Orthorhombic Y2ScIrAl3Sn2 from first principles

This crystal was derived from Y2ScIrGa3Ge2 (Amm2) by replacing Ge by Sn, then replacing Ga by Al.

How was it computed?
The geometry is from r2SCAN (our DFT code, 500 eV cutoff) under symmetry constraints. Values from PBEsol (our DFT code) and the machine-learned potential SevenNet-0 follow a separate relaxation.

Computing times, on virtual CPUs of a shared AMD EPYC server
Method | k-points | One run
r2SCAN (our DFT code) | 8×5×5 | 82 s on 1 CPU
r2SCAN (VASP) | 8×5×5 | not given
PBEsol (our DFT code) | 8×5×5 | 58 s on 1 CPU
MS-PBEl (VASP) | 8×5×5 | not given
r2SCAN+D3(BJ) (our DFT code) | 8×5×5 | 49 s on 1 CPU
HSE06 (our DFT code) | 8×5×5 | 2.4 min on 6 CPUs
SevenNet-0 | n/a | under 1 s on 1 CPU
One run is the wall time to compute the 9-atom cell from scratch, at fixed geometry with those k-points, plus any analysis of its bands, orbitals and charges, which differs between methods.

The density of states is a broadened average over interpolated bands, and can be 20% or more from the value at the Fermi level itself.

Where are the atoms?
data_Y2ScIrAl3Sn2
_symmetry_space_group_name_H-M 'Amm2'
_symmetry_Int_Tables_number 38
_cell_length_a 4.267
_cell_length_b 12.257
_cell_length_c 7.247
_cell_angle_alpha 90
_cell_angle_beta 90
_cell_angle_gamma 90
loop_
_atom_site_label
_atom_site_fract_x
_atom_site_fract_y
_atom_site_fract_z
Sc1 0 0 0.4073
Al1 0.5 0 0.0038
Al2 0.5 0.3891 0.178
Sn1 0.5 0.1591 0.2916
Y1 0 0.3002 0.4917
Ir1 0 0 0.7799

What is known of its stability?
At 0 K, PBEsol finds no imaginary vibration at the zone centre.

What does the calculation predict?
Property | Method and value
Formation energy (eV/atom) | r2SCAN gives −0.854, PBEsol gives −0.806, SevenNet-0 gives −0.771
Volume per atom (Å³) | r2SCAN gives 21.06, PBEsol gives 20.54, SevenNet-0 gives 21.47
Bulk modulus (GPa) | PBEsol gives 92, SevenNet-0 gives 69
Density of states at E_F (states/eV per atom) | r2SCAN gives 0.26, PBEsol gives 0.27
Shear modulus (GPa) | PBEsol gives 63, SevenNet-0 gives 20

It has no band gap in r2SCAN, and the states at the Fermi level are mainly Y d and Sc d. It has none in HSE06 either.